Orthorhombic Ru2CoAg from first principles

The starting structure is that of NiFe (P4/mmm), with Ni replaced by equal parts of Co and Ag and Fe replaced by Ru in one ordered arrangement.

How was it computed?
PBE: plane-wave DFT (VASP), gave the structure
MACE-MPA-0: machine-learned potential, relaxed for itself

Computing times, on virtual CPUs of a shared server
Method | k-points | One run
PBE (VASP) | 15×11×7 | 2.8 min on 2 CPUs
LAK (VASP) | 15×11×7 | 5.6 min on 6 CPUs
MACE-MPA-0 | n/a | under 1 s on 1 CPU
One run is the wall time to compute the 4-atom cell from scratch, at fixed geometry with those k-points, plus any analysis of its bands, orbitals and charges, which differs between methods.

The plasma energy is the unscreened one, from the bands' slopes on the Fermi surface, which was sampled on a fine grid of its own, and not on the k-mesh. It is not the plasmon's energy, which is shifted by transitions between bands. Among metals that have been measured, Drude fits to optical data mostly come within 10% of such values for simple and noble metals. They are up to about 40% lower for transition metals and their compounds, and lower still for strongly correlated ones. The mean over directions is a root mean square. Bulk Ru2CoAg was computed with parallel spins. At its relaxed geometry under PBE, the lower of two antiparallel starts ends within 15 meV per magnetic atom, so the true order is left open.

Where are the atoms?
The crystal is orthorhombic, Pmmm (No. 47), with a = 2.654 Å, b = 3.688 Å, c = 5.784 Å. Its sites are Co 1f (1/2, 1/2, 0); Ru 2q (0, 0, 0.211); Ag 1h (1/2, 1/2, 1/2).

What is known of its stability?
At 0 K, MACE-MPA-0 finds no imaginary vibration in a supercell of 64 atoms. In PBE it is unstable against its elements.

What does the calculation predict?
Property | Method and value
Formation energy (eV/atom) | PBE gives 0.480, MACE-MPA-0 gives 0.493
Spin moment per atom (μB) | PBE gives 0.24
Volume per atom (Å³) | PBE gives 14.15, MACE-MPA-0 gives 14.18
Drude plasma energy (mean over directions), in eV | PBE gives 5.20

It has no band gap in PBE, and the states at the Fermi level are mainly Ru d and Co d. In Quantum ESPRESSO, PBE gives a spin moment per atom of 0.32 μB. LAK in the program VASP disagrees on the spin moment per atom, giving 1.39 μB.